Relaxed structures: InGa2Al3As6

In InGa2Al3As6, every As atom was replaced by P or Sb. Each began in the structure of InGa2Al3As6, and the atoms and the lattice relaxed within its symmetry.

InGa2Al3As6 (R3), relaxed in r2SCAN (VASP):
{"group": "R3", "cell": {"a": 7.016, "c": 19.989}, "sites": [["Al", "9b", 0.0044, 0.337, 0.6666], ["As", "3a", 0, 0, 0.2939], ["As", "3a", 0, 0, 0.6308], ["As", "3a", 0, 0, 0.9562], ["As", "9b", 0.0195, 0.3363, 0.7899], ["Ga", "3a", 0, 0, 0.1694], ["Ga", "3a", 0, 0, 0.8323], ["In", "3a", 0, 0, 0.5001]]}

InGa2Al3As6 (R3), relaxed in PBEsol (VASP):
{"group": "R3", "cell": {"a": 7.013, "c": 19.964}, "sites": [["Al", "9b", 0.0047, 0.3375, 0.6665], ["As", "3a", 0, 0, 0.294], ["As", "3a", 0, 0, 0.6307], ["As", "3a", 0, 0, 0.9557], ["As", "9b", 0.0197, 0.3368, 0.7901], ["Ga", "3a", 0, 0, 0.1698], ["Ga", "3a", 0, 0, 0.8319], ["In", "3a", 0, 0, 0.5]]}

InGa2Al3As6 (R3), relaxed in LDA (GPAW):
{"group": "R3", "cell": {"a": 6.957, "c": 19.815}, "sites": [["Al", "9b", 0.0043, 0.3372, 0.6665], ["As", "3a", 0, 0, 0.294], ["As", "3a", 0, 0, 0.6305], ["As", "3a", 0, 0, 0.9561], ["As", "9b", 0.0179, 0.3365, 0.79], ["Ga", "3a", 0, 0, 0.1697], ["Ga", "3a", 0, 0, 0.8321], ["In", "3a", 0, 0, 0.5002]]}

InGa2Al3As6 (R3), relaxed in MS1 (VASP):
{"group": "R3", "cell": {"a": 7.045, "c": 20.054}, "sites": [["Al", "9b", 0.0012, 0.3305, 0.0002], ["As", "3a", 0, 0, 0.0433], ["As", "3a", 0, 0, 0.3699], ["As", "3a", 0, 0, 0.7061], ["As", "9b", 0.0026, 0.3527, 0.5434], ["Ga", "3a", 0, 0, 0.1669], ["Ga", "3a", 0, 0, 0.8306], ["In", "3a", 0, 0, 0.5005]]}

InGa2Al3P6 (R3), relaxed in PBEsol (VASP):
{"group": "R3", "cell": {"a": 6.752, "c": 19.209}, "sites": [["Al", "9b", 0.0047, 0.3376, 0.6666], ["Ga", "3a", 0, 0, 0.1696], ["Ga", "3a", 0, 0, 0.8319], ["In", "3a", 0, 0, 0.4999], ["P", "3a", 0, 0, 0.2938], ["P", "3a", 0, 0, 0.631], ["P", "3a", 0, 0, 0.9556], ["P", "9b", 0.0207, 0.3366, 0.7901]]}

InGa2Al3P6 (R3), relaxed in LDA (GPAW):
{"group": "R3", "cell": {"a": 6.717, "c": 19.122}, "sites": [["Al", "9b", 0.0003, 0.3295, 0.0001], ["Ga", "3a", 0, 0, 0.1678], ["Ga", "3a", 0, 0, 0.8305], ["In", "3a", 0, 0, 0.4998], ["P", "3a", 0, 0, 0.0437], ["P", "3a", 0, 0, 0.3692], ["P", "3a", 0, 0, 0.706], ["P", "9b", 0.003, 0.3513, 0.5435]]}

InGa2Al3P6 (R3), relaxed in MS1 (VASP):
{"group": "R3", "cell": {"a": 6.786, "c": 19.318}, "sites": [["Al", "9b", 0.0044, 0.3365, 0.6665], ["Ga", "3a", 0, 0, 0.1696], ["Ga", "3a", 0, 0, 0.833], ["In", "3a", 0, 0, 0.4994], ["P", "3a", 0, 0, 0.2939], ["P", "3a", 0, 0, 0.6305], ["P", "3a", 0, 0, 0.9566], ["P", "9b", 0.0209, 0.336, 0.7898]]}

InGa2Al3Sb6 (R3), relaxed in PBEsol (VASP):
{"group": "R3", "cell": {"a": 7.578, "c": 21.601}, "sites": [["Al", "9b", 0.0001, 0.329, 0], ["Ga", "3a", 0, 0, 0.1684], ["Ga", "3a", 0, 0, 0.8302], ["In", "3a", 0, 0, 0.4999], ["Sb", "3a", 0, 0, 0.0449], ["Sb", "3a", 0, 0, 0.3703], ["Sb", "3a", 0, 0, 0.7065], ["Sb", "9b", 0.0035, 0.3507, 0.5426]]}

InGa2Al3Sb6 (R3), relaxed in LDA (GPAW):
{"group": "R3", "cell": {"a": 7.487, "c": 21.353}, "sites": [["Al", "9b", 0, 0.3291, 0], ["Ga", "3a", 0, 0, 0.1682], ["Ga", "3a", 0, 0, 0.8303], ["In", "3a", 0, 0, 0.4998], ["Sb", "3a", 0, 0, 0.0448], ["Sb", "3a", 0, 0, 0.3704], ["Sb", "3a", 0, 0, 0.7067], ["Sb", "9b", 0.0033, 0.35, 0.5426]]}

InGa2Al3Sb6 (R3), relaxed in MS1 (VASP):
{"group": "R3", "cell": {"a": 7.618, "c": 21.71}, "sites": [["Al", "9b", 0.0034, 0.3363, 0.6666], ["Ga", "3a", 0, 0, 0.1675], ["Ga", "3a", 0, 0, 0.8319], ["In", "3a", 0, 0, 0.4993], ["Sb", "3a", 0, 0, 0.044], ["Sb", "3a", 0, 0, 0.3702], ["Sb", "3a", 0, 0, 0.7077], ["Sb", "9b", 0.0022, 0.3489, 0.5425]]}

InGa2Al3P6 (R3), held on the lattice of InGa2Al3As6, relaxed in r2SCAN (VASP):
{"group": "R3", "cell": {"a": 7.016, "c": 19.989}, "sites": [["Al", "9b", 0.0042, 0.336, 0.6668], ["Ga", "3a", 0, 0, 0.1681], ["Ga", "3a", 0, 0, 0.8323], ["In", "3a", 0, 0, 0.5001], ["P", "3a", 0, 0, 0.2935], ["P", "3a", 0, 0, 0.6308], ["P", "3a", 0, 0, 0.9569], ["P", "9b", 0.0188, 0.3355, 0.79]]}

InGa2Al3P6 (R3), held on the lattice of InGa2Al3As6, relaxed in PBEsol (VASP):
{"group": "R3", "cell": {"a": 7.013, "c": 19.964}, "sites": [["Al", "9b", 0.0041, 0.3363, 0.6667], ["Ga", "3a", 0, 0, 0.1682], ["Ga", "3a", 0, 0, 0.8322], ["In", "3a", 0, 0, 0.5002], ["P", "3a", 0, 0, 0.2933], ["P", "3a", 0, 0, 0.6308], ["P", "3a", 0, 0, 0.9566], ["P", "9b", 0.0186, 0.3355, 0.7902]]}

InGa2Al3P6 (R3), held on the lattice of InGa2Al3As6, relaxed in LDA (GPAW):
{"group": "R3", "cell": {"a": 6.958, "c": 19.815}, "sites": [["Al", "9b", 0.001, 0.3306, 0], ["Ga", "3a", 0, 0, 0.1676], ["Ga", "3a", 0, 0, 0.8317], ["In", "3a", 0, 0, 0.4997], ["P", "3a", 0, 0, 0.043], ["P", "3a", 0, 0, 0.3695], ["P", "3a", 0, 0, 0.7066], ["P", "9b", 0.0021, 0.35, 0.5433]]}
